Crystal record: Al5Co2MnPtNi (Pm)

This crystal was modelled from Fe5Co2Pt2Ni (P2/m; itself made from CoFe by substitution) by replacing 50% of the Pt by Mn in an ordered pattern, then replacing Fe by Al.

Structure relaxed by PBEsol in the program Quantum ESPRESSO. Also run on that structure: r2SCAN (VASP). Relaxed separately: the machine-learned potential SevenNet-l3i5.

Computing times, on virtual CPUs of a shared server
Method | k-points | One run
PBEsol (Quantum ESPRESSO) | 5×11×5 | 3.4 min on 16 CPUs
r2SCAN (VASP) | 5×11×5 | not given
SevenNet-l3i5 | n/a | under 1 s on 1 CPU
One run is the wall time to compute the 10-atom cell from scratch, at fixed geometry with those k-points, plus any analysis of its bands, orbitals and charges, which differs between methods.

The formation energy's elemental references include antiferromagnetic fcc Mn. The spins were started parallel, and another order may lie lower.

data_Al5Co2MnPtNi
_symmetry_space_group_name_H-M 'Pm'
_symmetry_Int_Tables_number 6
_cell_length_a 6.434
_cell_length_b 2.86
_cell_length_c 6.573
_cell_angle_alpha 90
_cell_angle_beta 91.47
_cell_angle_gamma 90
loop_
_atom_site_label
_atom_site_fract_x
_atom_site_fract_y
_atom_site_fract_z
Al1 0.2165 0 0.6004
Al2 0.7976 0 0.3779
Al3 0.4021 0 0.1972
Al4 0.0027 0 0.0157
Al5 0.5816 0 0.8089
Co1 0.6965 0.5 0.0897
Co2 0.2929 0.5 0.9041
Ni1 0.509 0.5 0.4988
Mn1 0.105 0.5 0.3078
Pt1 0.8962 0.5 0.6994

Property | Method and value
Formation energy (eV/atom) | PBEsol gives −0.592, SevenNet-l3i5 gives −0.667
Spin moment per atom (μB) | PBEsol gives 0.09, r2SCAN gives 0.32
Volume per atom (Å³) | PBEsol gives 12.09, SevenNet-l3i5 gives 12.58
Bulk modulus (GPa) | SevenNet-l3i5 gives 181

It has no band gap in PBEsol, and the states at the Fermi level are mainly Co d and Mn d.

At 0 K, SevenNet-l3i5 finds no imaginary vibration in a supercell of 20 atoms.